Relaxed structures: NiAg4Al5

In NiAg4Al5, one Al atom in 20 (site 1 of 5) was replaced by Si or In. All runs used one cell of 40 atoms, in which the atoms and the lattice relaxed.

NiAg4Al5 (Pm), relaxed in r2SCAN (our DFT code):
{"group": "Pm", "cell": {"a": 2.91, "b": 4.237, "c": 12.669, "beta": 96.52}, "sites": [["Ag", "1a", 0.0681, 0, 0.1369], ["Ag", "1a", 0.4646, 0, 0.9298], ["Ag", "1a", 0.6728, 0, 0.3447], ["Ag", "1a", 0.8608, 0, 0.7228], ["Al", "1b", 0.1375, 0.5, 0.273], ["Al", "1b", 0.3281, 0.5, 0.6566], ["Al", "1b", 0.5327, 0.5, 0.0655], ["Al", "1b", 0.7389, 0.5, 0.4768], ["Al", "1b", 0.9295, 0.5, 0.8596], ["Ni", "1a", 0.2671, 0, 0.5342]]}

NiAg4Al5 (Pm), relaxed in PBEsol (our DFT code):
{"group": "Pm", "cell": {"a": 2.913, "b": 4.192, "c": 12.669, "beta": 96.55}, "sites": [["Ag", "1a", 0.0683, 0, 0.137], ["Ag", "1a", 0.4646, 0, 0.9299], ["Ag", "1a", 0.6727, 0, 0.3448], ["Ag", "1a", 0.861, 0, 0.7227], ["Al", "1b", 0.1373, 0.5, 0.2732], ["Al", "1b", 0.3282, 0.5, 0.6565], ["Al", "1b", 0.5327, 0.5, 0.0656], ["Al", "1b", 0.739, 0.5, 0.477], ["Al", "1b", 0.9292, 0.5, 0.8593], ["Ni", "1a", 0.267, 0, 0.534]]}

NiAg4Al5 (Pm), relaxed in BEEF-vdW (VASP):
{"group": "Pm", "cell": {"a": 2.953, "b": 4.302, "c": 12.87, "beta": 96.53}, "sites": [["Ag", "1a", 0.0685, 0, 0.1371], ["Ag", "1a", 0.4653, 0, 0.9298], ["Ag", "1a", 0.673, 0, 0.3452], ["Ag", "1a", 0.8608, 0, 0.7226], ["Al", "1b", 0.1371, 0.5, 0.2731], ["Al", "1b", 0.3278, 0.5, 0.6562], ["Al", "1b", 0.5323, 0.5, 0.0651], ["Al", "1b", 0.7385, 0.5, 0.4776], ["Al", "1b", 0.9298, 0.5, 0.859], ["Ni", "1a", 0.267, 0, 0.5342]]}

NiAg4Al5 (Pm), relaxed in r2SCAN+rVV10 (our DFT code):
{"group": "Pm", "cell": {"a": 2.898, "b": 4.23, "c": 12.615, "beta": 96.51}, "sites": [["Ag", "1a", 0.0681, 0, 0.1369], ["Ag", "1a", 0.4646, 0, 0.9299], ["Ag", "1a", 0.6727, 0, 0.3445], ["Ag", "1a", 0.8608, 0, 0.7231], ["Al", "1b", 0.1375, 0.5, 0.2728], ["Al", "1b", 0.3281, 0.5, 0.6569], ["Al", "1b", 0.5327, 0.5, 0.0655], ["Al", "1b", 0.7389, 0.5, 0.4766], ["Al", "1b", 0.9296, 0.5, 0.8597], ["Ni", "1a", 0.267, 0, 0.5341]]}

NiAg4Al5 (Pm), relaxed in HSE06 (our DFT code):
{"group": "Pm", "cell": {"a": 2.945, "b": 4.213, "c": 12.777, "beta": 96.59}, "sites": [["Ag", "1a", 0.0684, 0, 0.1368], ["Ag", "1a", 0.4642, 0, 0.93], ["Ag", "1a", 0.6722, 0, 0.3446], ["Ag", "1a", 0.8615, 0, 0.7226], ["Al", "1b", 0.1373, 0.5, 0.2742], ["Al", "1b", 0.3282, 0.5, 0.6554], ["Al", "1b", 0.5329, 0.5, 0.0655], ["Al", "1b", 0.7398, 0.5, 0.4778], ["Al", "1b", 0.9283, 0.5, 0.8586], ["Ni", "1a", 0.2672, 0, 0.5345]]}

Si substituting for Al (site 1 of 5) in NiAg4Al5 (Pm), 1 in 20, relaxed in r2SCAN (our DFT code):
40
Lattice="4.251 5.8055 0.0056 -4.251 5.8055 0.0056 0 -1.4392 12.574" pbc="T T T"
Ag -0.022 1.456 0.898
Ag 0.001 4.357 0.878
Ag 0.022 7.262 0.903
Ag -0.001 10.163 0.884
Al -2.125 2.916 1.771
Al 2.125 2.909 1.762
Al -2.125 5.809 1.758
Al 2.125 5.804 1.771
Ag 0.003 0.002 3.478
Ag 0.002 2.91 3.491
Ag -0.003 5.807 3.484
Ag -0.002 8.716 3.497
Al -2.125 4.359 4.318
Al 2.125 4.364 4.324
Al -2.125 7.259 4.311
Al 2.125 7.258 4.323
Ni 0.001 1.447 5.852
Ni 0.001 4.37 5.859
Ni -0.001 7.253 5.858
Ni -0.001 10.176 5.865
Al -2.125 2.908 6.581
Al 2.125 2.902 6.578
Al -2.125 5.812 6.583
Al 2.125 5.812 6.595
Ag 0.002 2.909 8.227
Ag -0.002 8.715 8.233
Ag 0.008 0.008 8.25
Ag -0.008 5.813 8.256
Al -2.125 4.35 9.148
Al 2.125 4.355 9.146
Al -2.125 7.27 9.156
Al 2.125 7.271 9.152
Ag -0.009 1.46 10.855
Ag 0.012 4.365 10.854
Ag 0.009 7.266 10.86
Ag -0.012 10.171 10.86
Al -2.125 2.94 11.749
Al 2.125 2.888 11.752
Si -2.125 5.806 11.832
Al 2.125 5.817 11.756

Si substituting for Al (site 1 of 5) in NiAg4Al5 (Pm), 1 in 20, relaxed in PBEsol (our DFT code):
40
Lattice="4.2048 5.8042 0.0042 -4.2048 5.8042 0.0042 0 -1.4419 12.5867" pbc="T T T"
Ag -0.016 1.454 0.89
Ag 0 4.355 0.88
Ag 0.016 7.258 0.894
Ag 0 10.16 0.885
Al -2.102 2.909 1.776
Al 2.102 2.903 1.762
Al -2.102 5.809 1.761
Al 2.102 5.804 1.777
Ag 0.003 0.001 3.484
Ag 0.003 2.908 3.492
Ag -0.003 5.805 3.488
Ag -0.003 8.712 3.496
Al -2.102 4.357 4.325
Al 2.102 4.359 4.329
Al -2.102 7.256 4.321
Al 2.102 7.256 4.326
Ni 0.001 1.449 5.86
Ni 0 4.363 5.867
Ni -0.001 7.253 5.864
Ni 0 10.168 5.871
Al -2.102 2.906 6.585
Al 2.102 2.901 6.584
Al -2.102 5.808 6.589
Al 2.102 5.809 6.594
Ag 0.001 2.907 8.238
Ag -0.001 8.711 8.242
Ag 0.004 0.006 8.254
Ag -0.004 5.81 8.259
Al -2.102 4.354 9.161
Al 2.102 4.352 9.151
Al -2.102 7.26 9.168
Al 2.102 7.268 9.155
Ag -0.012 1.459 10.865
Ag 0.014 4.364 10.865
Ag 0.012 7.263 10.869
Ag -0.014 10.168 10.87
Al -2.102 2.94 11.763
Al 2.102 2.884 11.765
Si -2.102 5.808 11.81
Al 2.102 5.814 11.767

Si substituting for Al (site 1 of 5) in NiAg4Al5 (Pm), 1 in 20, relaxed in BEEF-vdW (VASP):
40
Lattice="4.3163 5.8801 0.0057 -4.3163 5.8801 0.0057 0 -1.4576 12.7979" pbc="T T T"
Ag -0.048 1.473 0.918
Ag 0 4.412 0.891
Ag 0.048 7.353 0.924
Ag 0 10.292 0.897
Al 2.158 2.928 1.787
Al -2.158 2.966 1.816
Al -2.158 5.898 1.786
Al 2.158 5.862 1.817
Ag 0.004 0.002 3.543
Ag -0.004 5.882 3.549
Ag 0.004 2.948 3.553
Ag -0.004 8.828 3.559
Al -2.158 4.418 4.402
Al 2.158 4.419 4.407
Al -2.158 7.353 4.394
Al 2.158 7.353 4.406
Ni 0 1.469 5.955
Ni 0.001 4.424 5.959
Ni 0 7.349 5.961
Ni -0.001 10.304 5.965
Al -2.158 2.949 6.691
Al 2.158 2.938 6.687
Al -2.158 5.89 6.692
Al 2.158 5.889 6.702
Ag 0.012 0.007 8.389
Ag 0.002 2.948 8.367
Ag -0.012 5.888 8.395
Ag -0.002 8.828 8.373
Al -2.158 4.409 9.326
Al 2.158 4.415 9.297
Al -2.158 7.363 9.333
Al 2.158 7.365 9.3
Ag -0.021 1.478 11.042
Ag 0.024 4.421 11.043
Ag 0.021 7.359 11.048
Ag -0.024 10.301 11.049
Al 2.158 2.892 11.96
Al -2.158 3.006 11.959
Al 2.158 5.891 11.959
Si -2.158 5.881 12.085

Si substituting for Al (site 1 of 5) in NiAg4Al5 (Pm), 1 in 20, relaxed in r2SCAN+rVV10 (our DFT code):
40
Lattice="4.2435 5.7826 0.0065 -4.2435 5.7826 0.0065 0 -1.4315 12.5177" pbc="T T T"
Ag -0.02 1.452 0.891
Ag 0.001 4.341 0.875
Ag 0.02 7.234 0.897
Ag -0.001 10.124 0.882
Al -2.122 5.787 1.749
Al -2.122 2.904 1.762
Al 2.122 2.898 1.753
Al 2.122 5.783 1.762
Ag 0.003 0.003 3.46
Ag 0.002 2.9 3.473
Ag -0.003 5.786 3.466
Ag -0.002 8.682 3.48
Al -2.122 4.343 4.296
Al 2.122 4.348 4.303
Al -2.122 7.231 4.289
Al 2.122 7.23 4.301
Ni 0.001 1.443 5.827
Ni 0.001 4.354 5.835
Ni -0.001 7.225 5.833
Ni -0.001 10.136 5.842
Al -2.122 2.897 6.554
Al 2.122 2.891 6.552
Al -2.122 5.789 6.557
Al 2.122 5.79 6.569
Ag 0.007 0.009 8.216
Ag 0.002 2.899 8.195
Ag -0.007 5.791 8.223
Ag -0.002 8.681 8.202
Al -2.122 4.335 9.11
Al 2.122 4.338 9.108
Al -2.122 7.24 9.119
Al 2.122 7.244 9.115
Ag -0.008 1.456 10.807
Ag 0.012 4.349 10.808
Ag 0.008 7.239 10.814
Ag -0.012 10.132 10.814
Al -2.122 2.928 11.698
Al 2.122 2.88 11.701
Al 2.122 5.795 11.705
Si -2.122 5.786 11.772

Si substituting for Al (site 1 of 5) in NiAg4Al5 (Pm), 1 in 20, relaxed in HSE06 (our DFT code):
40
Lattice="4.2308 5.8636 0.0012 -4.2308 5.8636 0.0012 0 -1.4633 12.6953" pbc="T T T"
Ag -0.023 1.468 0.903
Ag 0.001 4.399 0.882
Ag 0.023 7.331 0.904
Ag -0.001 10.262 0.883
Al -2.115 2.942 1.798
Al 2.115 2.934 1.785
Al -2.115 5.864 1.779
Al 2.115 5.861 1.797
Ag 0.004 -0.004 3.512
Ag 0.004 2.934 3.522
Ag -0.004 5.86 3.513
Ag -0.004 8.797 3.523
Al -2.115 4.397 4.373
Al 2.115 4.403 4.379
Al -2.115 7.326 4.364
Al 2.115 7.324 4.373
Ni 0.002 1.46 5.902
Ni -0.001 4.408 5.906
Ni -0.002 7.324 5.903
Ni 0.001 10.272 5.907
Al -2.115 2.931 6.63
Al 2.115 2.926 6.626
Al -2.115 5.865 6.63
Al 2.115 5.867 6.639
Ag 0.007 0.005 8.329
Ag 0.002 2.936 8.307
Ag -0.007 5.868 8.33
Ag -0.002 8.799 8.308
Al -2.115 4.393 9.223
Al 2.115 4.4 9.215
Al -2.115 7.337 9.229
Al 2.115 7.339 9.219
Ag -0.007 1.466 10.958
Ag 0.012 4.402 10.956
Ag 0.007 7.33 10.959
Ag -0.012 10.266 10.957
Al 2.115 2.907 11.865
Al -2.115 2.962 11.862
Si -2.115 5.854 11.944
Al 2.115 5.867 11.862

In substituting for Al (site 1 of 5) in NiAg4Al5 (Pm), 1 in 20, relaxed in r2SCAN (our DFT code):
40
Lattice="4.2431 5.8538 0.004 -4.2431 5.8538 0.004 0 -1.4547 12.6653" pbc="T T T"
Ag 0 4.392 0.882
Ag 0 10.246 0.886
Ag -0.053 1.467 0.979
Ag 0.053 7.321 0.983
Al 2.122 2.946 1.843
Al -2.122 2.961 1.807
Al -2.122 5.84 1.842
Al 2.122 5.827 1.806
Ag -0.006 0 3.535
Ag -0.006 2.934 3.543
Ag 0.006 5.854 3.539
Ag 0.006 8.788 3.547
Al -2.122 4.397 4.363
Al 2.122 4.394 4.362
Al -2.122 7.318 4.36
Al 2.122 7.317 4.358
Ni 0 1.461 5.904
Ni -0.001 4.4 5.904
Ni 0 7.315 5.908
Ni 0.001 10.254 5.908
Al -2.122 2.924 6.61
Al 2.122 2.932 6.61
Al -2.122 5.858 6.622
Al 2.122 5.858 6.623
Ag 0.009 0.003 8.293
Ag 0 2.932 8.272
Ag -0.009 5.857 8.297
Ag 0 8.786 8.276
Al -2.122 4.368 9.162
Al 2.122 4.398 9.165
Al -2.122 7.346 9.161
Al 2.122 7.316 9.165
Ag -0.048 1.499 10.885
Ag 0.049 4.372 10.889
Ag 0.048 7.353 10.889
Ag -0.049 10.225 10.893
Al -2.122 2.9 11.837
Al 2.122 2.971 11.839
In -2.122 5.863 11.864
Al 2.122 5.863 11.857

In substituting for Al (site 1 of 5) in NiAg4Al5 (Pm), 1 in 20, relaxed in PBEsol (our DFT code):
40
Lattice="4.1989 5.8529 0.0025 -4.1989 5.8529 0.0025 0 -1.4577 12.6617" pbc="T T T"
Ag 0 4.391 0.88
Ag 0 10.244 0.883
Ag -0.055 1.466 0.979
Ag 0.055 7.319 0.981
Al 2.099 2.942 1.835
Al -2.099 2.962 1.808
Al -2.099 5.841 1.834
Al 2.099 5.823 1.807
Ag -0.005 -0.001 3.533
Ag -0.005 2.932 3.54
Ag 0.005 5.852 3.536
Ag 0.005 8.785 3.543
Al -2.099 4.395 4.362
Al 2.099 4.391 4.361
Al -2.099 7.316 4.359
Al 2.099 7.316 4.358
Ni 0.001 1.461 5.903
Ni -0.001 4.397 5.901
Ni -0.001 7.314 5.906
Ni 0.001 10.25 5.904
Al -2.099 2.924 6.607
Al 2.099 2.929 6.608
Al -2.099 5.856 6.617
Al 2.099 5.855 6.617
Ag 0.008 0.002 8.288
Ag 0 2.93 8.27
Ag -0.008 5.855 8.29
Ag 0 8.783 8.273
Al -2.099 4.372 9.165
Al 2.099 4.395 9.159
Al -2.099 7.337 9.163
Al 2.099 7.315 9.158
Ag -0.05 1.497 10.88
Ag 0.051 4.367 10.884
Ag 0.05 7.35 10.882
Ag -0.051 10.22 10.886
Al -2.099 2.907 11.833
Al 2.099 2.957 11.834
Al 2.099 5.859 11.85
In -2.099 5.858 11.859

In substituting for Al (site 1 of 5) in NiAg4Al5 (Pm), 1 in 20, relaxed in BEEF-vdW (VASP):
40
Lattice="4.3104 5.9388 0.003 -4.3104 5.9388 0.003 0 -1.4782 12.8808" pbc="T T T"
Ag 0.001 4.453 0.893
Ag -0.001 10.392 0.896
Ag -0.064 1.484 1.001
Ag 0.064 7.423 1.004
Al -2.155 3.011 1.847
Al 2.155 5.897 1.847
Al 2.155 2.983 1.887
Al -2.155 5.922 1.885
Ag -0.008 -0.001 3.6
Ag -0.008 2.976 3.607
Ag 0.008 5.938 3.603
Ag 0.008 8.915 3.61
Al -2.155 4.462 4.443
Al 2.155 4.456 4.443
Al -2.155 7.425 4.441
Al 2.155 7.424 4.44
Ni 0.001 1.482 6.004
Ni -0.001 4.464 6.002
Ni -0.001 7.421 6.007
Ni 0.001 10.403 6.005
Al -2.155 2.969 6.712
Al 2.155 2.976 6.713
Al -2.155 5.944 6.724
Al 2.155 5.943 6.725
Ag 0.014 0.002 8.428
Ag 0 2.974 8.404
Ag -0.014 5.941 8.431
Ag 0 8.913 8.407
Al -2.155 4.425 9.315
Al 2.155 4.464 9.306
Al 2.155 7.421 9.305
Al -2.155 7.458 9.312
Ag -0.055 1.519 11.062
Ag 0.056 4.434 11.067
Ag 0.055 7.457 11.065
Ag -0.056 10.373 11.07
Al -2.155 2.937 12.042
Al 2.155 3.016 12.043
In -2.155 5.945 12.073
Al 2.155 5.947 12.064

In substituting for Al (site 1 of 5) in NiAg4Al5 (Pm), 1 in 20, relaxed in r2SCAN+rVV10 (our DFT code):
40
Lattice="4.2363 5.8289 0.0043 -4.2363 5.8289 0.0043 0 -1.4478 12.6042" pbc="T T T"
Ag 0 4.373 0.878
Ag 0 10.202 0.882
Ag -0.051 1.46 0.967
Ag 0.051 7.289 0.972
Al -2.118 2.945 1.794
Al 2.118 2.933 1.83
Al -2.118 5.815 1.829
Al 2.118 5.804 1.795
Ag -0.005 0 3.513
Ag -0.006 2.922 3.52
Ag 0.005 5.829 3.518
Ag 0.006 8.751 3.525
Al -2.118 4.378 4.339
Al 2.118 4.375 4.337
Al -2.118 7.288 4.336
Al 2.118 7.287 4.333
Ni 0 1.456 5.876
Ni -0.001 4.38 5.876
Ni 0 7.285 5.88
Ni 0.001 10.209 5.881
Al -2.118 2.912 6.582
Al 2.118 2.92 6.583
Al -2.118 5.833 6.594
Al 2.118 5.833 6.594
Ag 0 2.92 8.238
Ag 0 8.749 8.242
Ag 0.009 0.004 8.256
Ag -0.009 5.833 8.261
Al -2.118 4.351 9.124
Al 2.118 4.38 9.127
Al -2.118 7.313 9.12
Al 2.118 7.285 9.126
Ag -0.047 1.494 10.835
Ag 0.047 4.356 10.842
Ag 0.047 7.323 10.84
Ag -0.047 10.185 10.846
Al -2.118 2.891 11.781
Al 2.118 2.959 11.783
In -2.118 5.841 11.806
Al 2.118 5.841 11.797

In substituting for Al (site 1 of 5) in NiAg4Al5 (Pm), 1 in 20, relaxed in HSE06 (our DFT code):
40
Lattice="4.2245 5.9158 0.0022 -4.2245 5.9158 0.0022 0 -1.4742 12.7723" pbc="T T T"
Ag -0.001 4.44 0.888
Ag 0.001 10.356 0.89
Ag -0.057 1.483 0.984
Ag 0.057 7.399 0.986
Al -2.112 2.997 1.833
Al 2.112 5.884 1.83
Al 2.112 2.973 1.86
Al -2.112 5.907 1.861
Ag -0.006 0 3.565
Ag -0.006 2.964 3.571
Ag 0.006 5.915 3.567
Ag 0.006 8.88 3.573
Al -2.112 4.443 4.415
Al 2.112 4.438 4.413
Al -2.112 7.395 4.41
Al 2.112 7.395 4.408
Ni 0.002 1.478 5.947
Ni -0.001 4.446 5.946
Ni -0.002 7.394 5.949
Ni 0.001 10.362 5.948
Al -2.112 2.956 6.655
Al 2.112 2.961 6.655
Al -2.112 5.919 6.666
Al 2.112 5.917 6.664
Ag 0 2.962 8.346
Ag 0 8.878 8.348
Ag 0.008 0.003 8.364
Ag -0.008 5.919 8.366
Al -2.112 4.417 9.229
Al 2.112 4.443 9.225
Al -2.112 7.419 9.231
Al 2.112 7.394 9.226
Ag -0.05 1.509 10.979
Ag 0.051 4.407 10.98
Ag 0.05 7.425 10.981
Ag -0.051 10.323 10.982
Al -2.112 2.93 11.938
Al 2.112 2.986 11.941
In -2.112 5.914 11.96
Al 2.112 5.916 11.95
